Relaxed structures: KRuO3

Films of KRuO3 with (010) faces were cut to different thicknesses. Each has the bulk's composition, and bare surfaces. Indices refer to the conventional cell of the ordered crystal (P21/c). The in-plane lattice was held at the bulk's, and all atoms relaxed.

The (010) surface of KRuO3 (P21/c), 8.2 Å film, spin-polarized, relaxed in HSE06:
30
Lattice="7.266 0.0263 0 -1.8141 10.1882 0 0 0 20.6682" pbc="T T F"
O 2.142 9.309 6.277
O -0.369 5.631 6.458
K 2.059 6.709 6.652
O 1.45 0.598 6.971
Ru 1.174 10.176 7.408
O 4.102 5.308 7.548
K 6.441 1.505 7.743
Ru 5.828 5.326 7.749
O 3.994 1.107 8.555
O 6.344 3.916 8.902
O 1.162 9.149 9.043
O -1.01 6.27 9.349
K 3.565 3.449 9.809
O 4.017 9.789 10.047
Ru 2.338 10.074 10.149
Ru -0.388 4.967 10.52
O 1.291 4.682 10.621
K -0.975 8.53 10.859
O 3.53 1.189 11.319
O 5.702 4.068 11.626
O 1.804 8.997 11.766
O -0.546 6.188 12.114
Ru 3.102 0.219 12.919
K 1.901 6.586 12.925
O 1.376 0.201 13.12
Ru 5.714 5.095 13.26
O 4.176 5.705 13.698
K 6.599 1.628 14.017
O 4.171 0.55 14.21
O -0.584 4.202 14.391

The (010) surface of KRuO3 (P21/c), 8.2 Å film, spin-polarized, relaxed in PBEsol:
30
Lattice="7.264 -0.009 0 -1.8687 9.9118 0 0 0 20.6682" pbc="T T F"
O 2.112 9.081 6.221
O -0.397 5.41 6.446
O 1.423 0.609 6.82
K 1.977 6.554 6.887
Ru 2.958 0.023 7.34
O 4.079 5.129 7.606
K 6.377 1.366 7.671
Ru 5.824 5.08 7.781
O 3.912 1.138 8.533
O 1.106 8.875 8.949
O 6.352 3.707 8.979
O -0.963 6.096 9.336
K 3.547 3.382 9.881
O 4.012 9.499 9.899
Ru 2.303 9.778 10.081
Ru -0.395 4.826 10.587
O 1.314 4.548 10.769
K -1.019 8.343 10.787
O 3.603 1.135 11.332
O 5.672 3.915 11.719
O 1.785 8.668 11.689
O -0.655 6.099 12.135
Ru 3.126 0.128 12.888
K 1.811 6.327 12.997
O 1.381 0.178 13.062
Ru 5.656 4.974 13.328
K 6.544 1.593 13.781
O 4.12 5.56 13.848
O 4.17 0.449 14.222
O -0.586 4.13 14.448

The (010) surface of KRuO3 (P21/c), 8.2 Å film, spin-polarized, relaxed in r2SCAN:
30
Lattice="6.9997 -0.1058 0 -1.9325 10.0964 0 0 0 20.6682" pbc="T T F"
O 2.114 9.343 6.27
O -0.373 5.407 6.467
O 1.316 0.469 6.634
K 1.883 6.767 7.017
Ru 2.827 -0.026 7.282
K 6.073 1.359 7.485
O 3.827 5.078 7.634
Ru 5.572 5.017 7.797
O 3.649 1.144 8.53
O 0.881 8.995 8.895
O 6.101 3.667 9.028
O -1.004 6.179 9.346
O 3.758 9.672 9.777
K 3.298 3.355 9.896
Ru 2.065 9.93 10.028
Ru -0.469 4.935 10.64
K -1.168 8.456 10.772
O 1.224 4.676 10.891
O 3.462 1.078 11.322
O 1.635 8.768 11.64
O 5.347 3.894 11.773
O -0.817 6.245 12.139
Ru 3.038 0.022 12.872
O 1.294 0.083 13.034
K 1.607 6.46 13.183
Ru 5.361 4.969 13.386
K 6.349 1.666 13.651
O 3.85 5.464 14.034
O 4.093 0.306 14.201
O -0.42 4.348 14.398
